Relaxed structures: BaSr3In4P4

Superlattices of BaSr3In4P4 and BaSr3In4As4 were built with (110) interfaces. Each has n planes of P and then n of As, and n was varied. Indices refer to the conventional cell of the ordered crystal (I4mm). On the tetragonal axes of the simpler crystal in which Ba and Sr aren't told apart, (110) is of the type {100}. Each stands free: its atoms and lattice relaxed, so the two kinds of layer share one in-plane lattice. The two pure crystals are given unstrained, in the same structure.

BaSr3In4P4 (I4mm), relaxed in r2SCAN:
{"group": "I4mm", "cell": {"a": 6.236, "c": 18.605}, "sites": [["Ba", "2a", 0, 0, 0.8308], ["In", "2a", 0, 0, 0.0331], ["In", "2a", 0, 0, 0.5287], ["In", "4b", 0, 0.5, 0.4695], ["P", "2a", 0, 0, 0.1656], ["P", "2a", 0, 0, 0.6603], ["P", "4b", 0, 0.5, 0.3372], ["Sr", "2a", 0, 0, 0.3307], ["Sr", "4b", 0, 0.5, 0.1686]]}

BaSr3In4P4 (I4mm), relaxed in HISS:
{"group": "I4mm", "cell": {"a": 6.221, "c": 18.702}, "sites": [["Ba", "2a", 0, 0, 0.8292], ["In", "2a", 0, 0, 0.0344], ["In", "2a", 0, 0, 0.5308], ["In", "4b", 0, 0.5, 0.4676], ["P", "2a", 0, 0, 0.1649], ["P", "2a", 0, 0, 0.6604], ["P", "4b", 0, 0.5, 0.3377], ["Sr", "2a", 0, 0, 0.3295], ["Sr", "4b", 0, 0.5, 0.1701]]}

BaSr3In4As2P2 (I4mm), 1 + 1 superlattice, relaxed in PBEsol:
{"group": "I4mm", "cell": {"a": 6.191, "c": 18.516}, "sites": [["As", "2a", 0, 0, 0.3324], ["As", "2a", 0, 0, 0.8378], ["Ba", "2a", 0, 0, 0.6667], ["In", "2a", 0, 0, 0.4706], ["In", "2a", 0, 0, 0.9749], ["In", "4b", 0, 0.5, 0.0304], ["P", "4b", 0, 0.5, 0.164], ["Sr", "2a", 0, 0, 0.1663], ["Sr", "4b", 0, 0.5, 0.3313]]}

BaSr3In4As2P2 (I4mm), 1 + 1 superlattice, relaxed in HSE06:
{"group": "I4mm", "cell": {"a": 6.294, "c": 18.892}, "sites": [["As", "2a", 0, 0, 0.3337], ["As", "2a", 0, 0, 0.8387], ["Ba", "2a", 0, 0, 0.6684], ["In", "2a", 0, 0, 0.4683], ["In", "2a", 0, 0, 0.9725], ["In", "4b", 0, 0.5, 0.033], ["P", "4b", 0, 0.5, 0.1629], ["Sr", "2a", 0, 0, 0.1679], ["Sr", "4b", 0, 0.5, 0.3293]]}

BaSr3In4As2P2 (I4mm), 1 + 1 superlattice, relaxed in HISS:
{"group": "I4mm", "cell": {"a": 6.286, "c": 18.885}, "sites": [["As", "2a", 0, 0, 0.3344], ["As", "2a", 0, 0, 0.8392], ["Ba", "2a", 0, 0, 0.6688], ["In", "2a", 0, 0, 0.468], ["In", "2a", 0, 0, 0.972], ["In", "4b", 0, 0.5, 0.0335], ["P", "4b", 0, 0.5, 0.1623], ["Sr", "2a", 0, 0, 0.1683], ["Sr", "4b", 0, 0.5, 0.3288]]}

BaSr3In4As2P2 (Cm), 2 + 2 superlattice, relaxed in PBEsol:
{"group": "Cm", "cell": {"a": 18.481, "b": 8.751, "c": 8.764, "beta": 90.03}, "sites": [["As", "2a", 0.4131, 0.5, 0.25], ["As", "2a", 0.4182, 0, 0.25], ["As", "4b", 0.0843, 0.2499, 0.5001], ["Ba", "2a", 0.0817, 0.5, 0.7545], ["Ba", "2a", 0.0839, 0, 0.245], ["In", "2a", 0.276, 0.5, 0.2481], ["In", "2a", 0.2786, 0, 0.7521], ["In", "2a", 0.2802, 0, 0.2482], ["In", "2a", 0.2821, 0.5, 0.752], ["In", "4b", 0.2202, 0.2498, 0.9981], ["In", "4b", 0.2224, 0.2497, 0.5018], ["P", "2a", 0.4119, 0, 0.7506], ["P", "2a", 0.4162, 0.5, 0.7507], ["P", "4b", 0.086, 0.2499, 0.9992], ["Sr", "2a", 0.081, 0, 0.7547], ["Sr", "2a", 0.0839, 0.5, 0.2447], ["Sr", "4b", 0.4156, 0.2501, 0.5054], ["Sr", "4b", 0.418, 0.25, 0.9951]]}

BaSr3In4As2P2 (Cm), 2 + 2 superlattice, relaxed in HSE06:
{"group": "Cm", "cell": {"a": 18.856, "b": 8.905, "c": 8.898, "beta": 90.0}, "sites": [["As", "2a", 0.0834, 0.5, 0.7504], ["As", "2a", 0.0882, 0, 0.7503], ["As", "4b", 0.414, 0.2501, 0.4996], ["Ba", "2a", 0.418, 0.5, 0.7548], ["Ba", "2a", 0.4204, 0, 0.2455], ["In", "2a", 0.2157, 0, 0.2474], ["In", "2a", 0.2179, 0.5, 0.7525], ["In", "2a", 0.2191, 0.5, 0.2469], ["In", "2a", 0.222, 0, 0.7533], ["In", "4b", 0.2798, 0.2506, 0.4968], ["In", "4b", 0.2824, 0.2504, 0.0031], ["P", "2a", 0.0849, 0, 0.2493], ["P", "2a", 0.0891, 0.5, 0.2493], ["P", "4b", 0.4128, 0.2501, 0.0008], ["Sr", "2a", 0.4178, 0, 0.7549], ["Sr", "2a", 0.4206, 0.5, 0.2454], ["Sr", "4b", 0.0801, 0.25, 0.0047], ["Sr", "4b", 0.0825, 0.25, 0.495]]}

BaSr3In4As2P2 (Cm), 2 + 2 superlattice, relaxed in HISS:
{"group": "Cm", "cell": {"a": 18.849, "b": 8.887, "c": 8.893, "beta": 90.01}, "sites": [["As", "2a", 0.4113, 0.5, 0.2497], ["As", "2a", 0.416, 0, 0.2497], ["As", "4b", 0.0867, 0.2499, 0.5004], ["Ba", "2a", 0.0791, 0.5, 0.7544], ["Ba", "2a", 0.0816, 0, 0.2453], ["In", "2a", 0.2784, 0.5, 0.2459], ["In", "2a", 0.2814, 0, 0.7535], ["In", "2a", 0.2824, 0, 0.2469], ["In", "2a", 0.2846, 0.5, 0.7529], ["In", "4b", 0.2171, 0.2496, 0.9965], ["In", "4b", 0.2198, 0.2495, 0.5038], ["P", "2a", 0.4105, 0, 0.7509], ["P", "2a", 0.4144, 0.5, 0.7509], ["P", "4b", 0.0878, 0.2498, 0.9991], ["Sr", "2a", 0.079, 0, 0.7544], ["Sr", "2a", 0.0819, 0.5, 0.2451], ["Sr", "4b", 0.418, 0.25, 0.505], ["Sr", "4b", 0.4204, 0.25, 0.9954]]}

BaSr3In4As4 (I4mm), relaxed in r2SCAN:
{"group": "I4mm", "cell": {"a": 6.357, "c": 18.907}, "sites": [["As", "2a", 0, 0, 0.1662], ["As", "2a", 0, 0, 0.661], ["As", "4b", 0, 0.5, 0.3364], ["Ba", "2a", 0, 0, 0.8325], ["In", "2a", 0, 0, 0.0311], ["In", "2a", 0, 0, 0.5268], ["In", "4b", 0, 0.5, 0.4715], ["Sr", "2a", 0, 0, 0.3322], ["Sr", "4b", 0, 0.5, 0.1672]]}

BaSr3In4As4 (I4mm), relaxed in PBEsol:
{"group": "I4mm", "cell": {"a": 6.252, "c": 18.638}, "sites": [["As", "2a", 0, 0, 0.1675], ["As", "2a", 0, 0, 0.6627], ["As", "4b", 0, 0.5, 0.3349], ["Ba", "2a", 0, 0, 0.8335], ["In", "2a", 0, 0, 0.03], ["In", "2a", 0, 0, 0.5261], ["In", "4b", 0, 0.5, 0.4726], ["Sr", "2a", 0, 0, 0.3332], ["Sr", "4b", 0, 0.5, 0.1661]]}

BaSr3In4As4 (I4mm), relaxed in HSE06:
{"group": "I4mm", "cell": {"a": 6.361, "c": 19.027}, "sites": [["As", "2a", 0, 0, 0.1661], ["As", "2a", 0, 0, 0.6616], ["As", "4b", 0, 0.5, 0.3364], ["Ba", "2a", 0, 0, 0.8315], ["In", "2a", 0, 0, 0.0322], ["In", "2a", 0, 0, 0.5284], ["In", "4b", 0, 0.5, 0.47], ["Sr", "2a", 0, 0, 0.3313], ["Sr", "4b", 0, 0.5, 0.1681]]}

BaSr3In4As4 (I4mm), relaxed in HISS:
{"group": "I4mm", "cell": {"a": 6.355, "c": 19.022}, "sites": [["As", "2a", 0, 0, 0.1654], ["As", "2a", 0, 0, 0.6611], ["As", "4b", 0, 0.5, 0.337], ["Ba", "2a", 0, 0, 0.8309], ["In", "2a", 0, 0, 0.0325], ["In", "2a", 0, 0, 0.5289], ["In", "4b", 0, 0.5, 0.4695], ["Sr", "2a", 0, 0, 0.3309], ["Sr", "4b", 0, 0.5, 0.1686]]}
